Pb3CdSn2Te4Se2 (Cmmm)

Pb3CdSn2Te4Se2 was derived from Pb3CdSn2S6 (Cmmm; itself made from PbS by substitution) by replacing S by Te, then replacing 33.3% of the Te by Se in an ordered pattern.

PBEsol: plane-wave DFT (VASP), gave the structure
PET-OMat-S: machine-learned potential, relaxed for itself
r2SCAN: meta-GGA DFT (VASP), at the PBEsol geometry

Computing times, on virtual CPUs of a shared server
Method | k-points | One run
PBEsol (VASP) | 5×5×5 | 4.5 min on 4 CPUs
r2SCAN (VASP) | 5×5×5 | 4.9 min on 4 CPUs
PET-OMat-S | n/a | under 1 s on 1 CPU
One run is the wall time to compute the 12-atom cell from scratch, at fixed geometry with those k-points, plus any analysis of its bands, orbitals and charges, which differs between methods.

A machine-learned potential finds that this structure, once disturbed, distorts and gains at least 21 meV per atom. The density of states is a broadened average over interpolated bands, and can be 20% or more from the value at the Fermi level itself.

The crystal is orthorhombic (Cmmm). Its primitive cell in POSCAR format:
Pb3CdSn2Te4Se2
1.0
-9.3295 0 3.1026
9.3295 0 3.1026
0 6.2328 0
Te Se Cd Sn Pb
4 2 1 2 3
Direct
0.5 0.5 0.5
0.1707 0.8293 0.5
0.8293 0.1707 0.5
0 0 0
0.3419 0.6581 0
0.6581 0.3419 0
0.5 0.5 0
0.6639 0.3361 0.5
0.3361 0.6639 0.5
0.8266 0.1734 0
0.1734 0.8266 0
0 0 0.5

Method | Formation energy (eV/atom) | Volume per atom (Å³) | Density of states within 0.4 eV of E_F (states/eV per atom)
PBEsol | −0.344 | 30.07 | 0.13
PET-OMat-S | −0.373 | 31.81 | n/a
r2SCAN | n/a | n/a | 0.09

It has no band gap in PBEsol.

At 0 K, PET-OMat-S finds it unstable, with imaginary vibration at the zone centre (down to 83i cm⁻¹).